Relaxed structures from a DFT study of As on O's site in HfO2 (P21/c); threefold O site, As relaxed off the site

They can include metastable forms, forms that only their symmetry keeps from distorting, and reference structures, such as a clean host or a free molecule. Many lattices were held, and may come from another functional.

A supercell with the defect (1 As, 24 Hf and 47 O atoms, charge -1), relaxed in r2SCAN:
72
Lattice="5.95 -5.1583 -5.2013 5.95 5.1583 -5.2013 9.3195 0 5.1823" pbc="T T T"
Hf 12.788 0.174 -8.892
O 11.18 1.385 -7.946
O 11.64 -1.459 -7.799
O 8.445 0.853 -6.964
Hf 15.497 -0.285 -6.701
Hf 10.23 -0.191 -6.726
Hf 7.266 -2.769 -6.27
As 13.179 0.336 -6.286
Hf 7.282 2.372 -6.28
O 8.976 -1.71 -6.026
O 8.984 3.449 -6.018
O 15.947 1.24 -5.302
O 10.638 1.335 -5.273
O 11.202 -1.275 -5.076
O 16.489 -1.263 -5.096
O 6.205 -1.241 -5.099
O 6.204 3.915 -5.114
O 7.969 -3.423 -4.345
O 7.939 1.793 -4.322
Hf 14.87 -2.387 -4.158
Hf 9.707 -2.359 -4.122
O 12.882 2.051 -4.073
Hf 9.697 2.793 -4.078
Hf 14.753 2.782 -4.119
Hf 11.975 0.241 -3.769
Hf 6.82 0.219 -3.682
Hf 17.058 0.232 -3.677
O 13.704 -0.839 -3.475
O 18.764 -0.823 -3.462
O 8.542 -0.841 -3.42
O 8.62 4.389 -3.425
O 10.378 -3.847 -2.711
O 5.25 1.3 -2.733
O 10.333 1.292 -2.691
O 15.445 1.33 -2.727
O 10.976 3.759 -2.552
O 5.728 -1.283 -2.514
O 10.85 -1.344 -2.51
O 15.98 -1.326 -2.517
O 12.633 -4.34 -1.769
O 12.645 0.75 -1.774
O 2.45 0.86 -1.774
O 7.499 0.763 -1.741
Hf 14.401 -0.226 -1.559
Hf 9.288 -0.231 -1.53
Hf 4.171 -0.139 -1.524
Hf 11.502 -2.768 -1.086
Hf 11.53 2.287 -1.129
Hf 6.495 2.419 -1.107
Hf 6.241 -2.586 -1.007
O 8.458 3.075 -0.964
O 13.249 -1.756 -0.867
O 13.254 3.38 -0.902
O 8.095 -1.766 -0.827
O 15.006 -3.902 -0.14
O 9.98 1.171 -0.088
O 15.025 1.239 -0.145
O 4.868 1.305 -0.13
O 10.414 -1.283 0.085
O 5.263 -1.139 0.122
O 12.238 -3.395 0.816
O 12.224 1.713 0.802
O 7.125 1.837 0.837
Hf 13.936 2.766 1.03
Hf 13.951 -2.353 1.055
Hf 11.044 0.185 1.5
Hf 6.019 0.269 1.492
O 7.8 -0.689 1.698
O 12.772 -0.839 1.755
O 9.507 1.346 2.483
O 9.992 -1.345 2.687
Hf 8.435 -0.201 3.664

A supercell with the defect (1 As, 48 Hf and 95 O atoms, charge -1), relaxed in r2SCAN:
144
Lattice="-4.2297 10.3166 -5.1886 -4.2297 -10.3166 -5.1886 -6.8102 0 10.3962" pbc="T T T"
Hf -7.555 0.164 -8.857
O -8.708 -1.451 -7.758
O -6.891 -4.418 -6.937
Hf -10.129 -0.185 -6.706
Hf -7.928 -2.787 -6.288
As -7.147 0.393 -6.269
Hf -8.191 2.589 -6.176
O -5.994 -2.073 -6.13
O -6.348 3.455 -5.973
O -4.484 -9.084 -5.296
O -4.413 -3.988 -5.264
O -4.39 1.237 -5.278
O -4.481 6.395 -5.298
O -9.724 1.327 -5.247
O -9.129 -1.293 -5.07
O -7.278 -3.392 -4.357
Hf -5.571 -7.514 -4.115
Hf -5.525 -2.392 -4.131
Hf -10.644 -2.348 -4.109
Hf -5.625 2.79 -4.09
Hf -5.557 7.928 -4.118
O -7.501 2.06 -4.036
Hf -3.335 -4.958 -3.659
Hf -8.456 -4.927 -3.694
Hf -8.387 0.245 -3.741
Hf -3.319 0.225 -3.659
Hf -3.351 5.34 -3.677
Hf -8.433 5.411 -3.632
O -6.73 -5.975 -3.428
O -6.681 -0.855 -3.437
O -11.806 -0.838 -3.397
O -6.655 4.437 -3.437
O -4.955 -8.922 -2.731
O -10.019 -3.824 -2.704
O -4.913 -3.812 -2.7
O -10.021 1.328 -2.667
O -4.928 1.314 -2.71
O -4.891 6.451 -2.706
O -4.465 -6.41 -2.483
O -9.499 -1.324 -2.498
O -4.389 -1.326 -2.494
O -4.43 3.79 -2.504
O -9.507 3.839 -2.45
O -7.743 -4.287 -1.786
O -2.615 -4.308 -1.762
O -2.614 0.838 -1.767
O -12.797 0.834 -1.735
O -7.73 0.771 -1.737
O -7.707 6.008 -1.738
Hf -6.045 -5.307 -1.513
Hf -11.053 -0.21 -1.51
Hf -5.981 -0.225 -1.52
Hf -5.959 4.965 -1.518
Hf -8.882 -2.763 -1.08
Hf -3.779 -2.777 -1.084
Hf -8.837 2.346 -1.1
Hf -3.786 2.354 -1.086
Hf -8.852 7.544 -1.057
O -7.155 -6.862 -0.808
O -12.214 -1.758 -0.811
O -7.132 -1.754 -0.822
O -2.041 -1.737 -0.829
O -7.116 3.411 -0.847
O -2.041 3.392 -0.843
O -7.149 8.614 -0.823
O -10.429 -3.904 -0.101
O -5.356 -3.865 -0.112
O -5.347 1.248 -0.112
O -10.419 1.25 -0.087
O -10.426 6.4 -0.085
O -5.317 6.413 -0.116
O -9.921 -6.394 0.115
O -9.923 -1.242 0.096
O -4.843 -1.236 0.106
O -9.926 3.898 0.133
O -4.837 3.914 0.099
O -4.945 -6.3 0.168
O -8.137 -3.421 0.832
O -3.087 -3.381 0.839
O -8.121 1.743 0.822
O -3.072 1.754 0.82
O -8.143 6.893 0.835
O -8.18 -8.549 0.86
O -13.232 -3.427 0.862
O -13.225 1.716 0.89
Hf -6.441 -7.528 1.14
Hf -11.493 -2.382 1.09
Hf -6.403 -2.364 1.081
Hf -11.488 2.77 1.106
Hf -6.393 2.792 1.073
Hf -9.292 -4.943 1.529
Hf -9.258 0.212 1.498
Hf -4.187 0.212 1.532
Hf -9.29 5.365 1.529
O -7.585 -5.997 1.817
O -12.575 -0.812 1.777
O -7.536 -0.824 1.764
O -2.465 -0.821 1.761
O -12.659 4.287 1.814
O -7.559 4.31 1.774
O -10.867 -3.868 2.509
O -5.775 -3.817 2.509
O -10.829 1.291 2.512
O -5.767 1.337 2.495
O -10.855 6.474 2.511
O -10.351 -6.509 2.728
O -10.229 -1.427 2.656
O -5.266 -1.326 2.71
O -10.364 3.804 2.724
O -5.264 3.833 2.699
O -10.35 8.973 2.723
O -8.553 -4.335 3.436
O -8.562 0.825 3.43
O -3.457 0.853 3.425
O -8.565 5.983 3.437
Hf -11.926 -5.394 3.691
Hf -6.826 -5.387 3.71
Hf -11.675 -0.301 3.708
Hf -6.83 -0.218 3.686
Hf -11.934 4.927 3.703
Hf -6.824 4.944 3.677
Hf -9.69 -2.85 4.136
Hf -9.697 2.369 4.146
Hf -4.618 2.36 4.112
Hf -9.716 7.512 4.132
Hf -9.73 -7.968 4.153
O -7.999 -6.903 4.413
O -7.971 -1.758 4.377
O -7.975 3.421 4.38
O -6.198 1.245 5.088
O -10.786 -6.446 5.331
O -10.697 -1.271 5.326
O -5.696 -1.245 5.315
O -10.811 3.896 5.304
O -10.777 9.049 5.305
O -8.96 -3.446 6.041
O -8.949 1.737 6.043
Hf -7.253 -2.371 6.29
Hf -7.238 2.792 6.287
Hf -5.065 0.214 6.727
O -8.403 -0.843 6.979
O -8.412 4.307 6.966
O -6.624 1.321 7.7
Hf -7.687 -0.221 8.886

A supercell with the defect (1 As, 24 Hf and 47 O atoms, charge -1), relaxed in HSE06:
72
Lattice="5.9533 -5.1465 -5.1997 5.9533 5.1465 -5.1997 9.3196 0 5.1751" pbc="T T T"
Hf 12.793 0.164 -8.885
O 11.198 1.372 -7.945
O 11.636 -1.461 -7.797
O 8.458 0.858 -6.97
Hf 15.501 -0.294 -6.697
Hf 10.236 -0.196 -6.723
Hf 7.273 -2.769 -6.26
As 13.174 0.31 -6.278
Hf 7.289 2.361 -6.272
O 8.974 -1.701 -6.007
O 8.98 3.45 -5.999
O 15.957 1.229 -5.302
O 10.649 1.331 -5.273
O 11.199 -1.276 -5.07
O 16.492 -1.268 -5.091
O 6.2 -1.246 -5.09
O 6.2 3.9 -5.107
O 7.978 -3.433 -4.348
O 7.95 1.773 -4.329
Hf 14.877 -2.389 -4.156
Hf 9.709 -2.359 -4.119
O 12.891 2.039 -4.09
Hf 9.701 2.783 -4.079
Hf 14.761 2.771 -4.12
Hf 11.983 0.237 -3.769
Hf 6.824 0.213 -3.675
Hf 17.065 0.225 -3.674
O 13.706 -0.85 -3.467
O 8.539 -0.855 -3.406
O 18.761 -0.84 -3.449
O 8.618 4.365 -3.407
O 10.387 -3.848 -2.709
O 5.259 1.289 -2.733
O 10.344 1.282 -2.692
O 15.458 1.32 -2.729
O 5.724 -1.287 -2.505
O 10.845 -1.347 -2.506
O 15.979 -1.328 -2.513
O 10.974 3.747 -2.549
O 12.646 -4.323 -1.782
O 12.657 0.756 -1.79
O 2.462 0.866 -1.782
O 7.508 0.766 -1.748
Hf 14.404 -0.231 -1.562
Hf 9.291 -0.236 -1.532
Hf 4.174 -0.145 -1.522
Hf 11.506 -2.769 -1.084
Hf 11.534 2.276 -1.127
Hf 6.502 2.414 -1.102
Hf 6.251 -2.588 -0.999
O 8.466 3.063 -0.954
O 13.243 -1.744 -0.855
O 13.25 3.378 -0.892
O 8.099 -1.766 -0.822
O 15.018 -3.898 -0.145
O 9.992 1.162 -0.088
O 15.037 1.232 -0.15
O 4.879 1.299 -0.129
O 10.41 -1.287 0.087
O 5.26 -1.144 0.123
O 12.248 -3.406 0.802
O 12.236 1.688 0.787
O 7.133 1.82 0.828
Hf 13.937 2.753 1.026
Hf 13.953 -2.354 1.052
Hf 11.05 0.179 1.501
Hf 6.02 0.264 1.493
O 7.797 -0.701 1.705
O 12.768 -0.857 1.767
O 9.518 1.334 2.48
O 9.988 -1.345 2.688
Hf 8.435 -0.206 3.659

A supercell with the defect (1 As, 24 Hf and 47 O atoms, charge -1), relaxed in PBEsol:
72
Lattice="5.9388 -5.1564 -5.1834 5.9388 5.1564 -5.1834 9.2859 0 5.1461" pbc="T T T"
Hf 12.749 0.172 -8.863
O 11.169 1.388 -7.903
O 11.62 -1.459 -7.791
O 8.43 0.837 -6.925
Hf 15.461 -0.287 -6.691
Hf 10.217 -0.204 -6.702
Hf 7.267 2.359 -6.253
Hf 7.249 -2.781 -6.243
As 13.127 0.274 -6.238
O 8.964 -1.731 -6.017
O 8.975 3.43 -6.005
O 15.894 1.233 -5.287
O 10.605 1.321 -5.247
O 11.174 -1.286 -5.061
O 16.459 -1.263 -5.093
O 6.198 -1.243 -5.085
O 6.197 3.911 -5.104
O 7.939 -3.413 -4.316
O 7.915 1.804 -4.294
Hf 14.845 -2.385 -4.152
Hf 9.683 -2.362 -4.106
O 12.846 2.045 -4.072
Hf 9.678 2.796 -4.065
Hf 14.719 2.771 -4.117
Hf 11.933 0.236 -3.751
Hf 6.801 0.222 -3.664
Hf 17.011 0.231 -3.675
O 13.672 -0.839 -3.474
O 18.724 -0.812 -3.477
O 8.527 -0.829 -3.423
O 8.601 4.403 -3.422
O 10.348 -3.846 -2.701
O 5.239 1.307 -2.709
O 10.301 1.287 -2.681
O 15.402 1.324 -2.721
O 10.951 3.756 -2.558
O 5.724 -1.289 -2.509
O 10.825 -1.346 -2.51
O 15.946 -1.333 -2.527
O 12.594 -4.355 -1.765
O 12.608 0.741 -1.768
O 7.476 0.747 -1.722
O 2.439 0.835 -1.748
Hf 14.367 -0.237 -1.566
Hf 9.261 -0.245 -1.526
Hf 4.174 -0.148 -1.516
Hf 11.466 -2.777 -1.091
Hf 11.483 2.28 -1.132
Hf 6.485 2.426 -1.106
Hf 6.22 -2.617 -1.008
O 8.466 3.05 -0.986
O 8.081 -1.807 -0.854
O 13.216 -1.772 -0.885
O 13.216 3.363 -0.923
O 14.977 1.233 -0.151
O 14.954 -3.911 -0.144
O 9.948 1.158 -0.086
O 4.855 1.298 -0.122
O 10.383 -1.29 0.071
O 5.258 -1.148 0.111
O 12.195 -3.383 0.813
O 12.176 1.721 0.802
O 7.107 1.849 0.834
Hf 13.917 -2.348 1.036
Hf 13.894 2.761 1.004
Hf 11.006 0.179 1.489
Hf 5.999 0.273 1.475
O 12.745 -0.827 1.724
O 7.78 -0.687 1.665
O 9.472 1.341 2.473
O 9.962 -1.355 2.658
Hf 8.409 -0.214 3.637
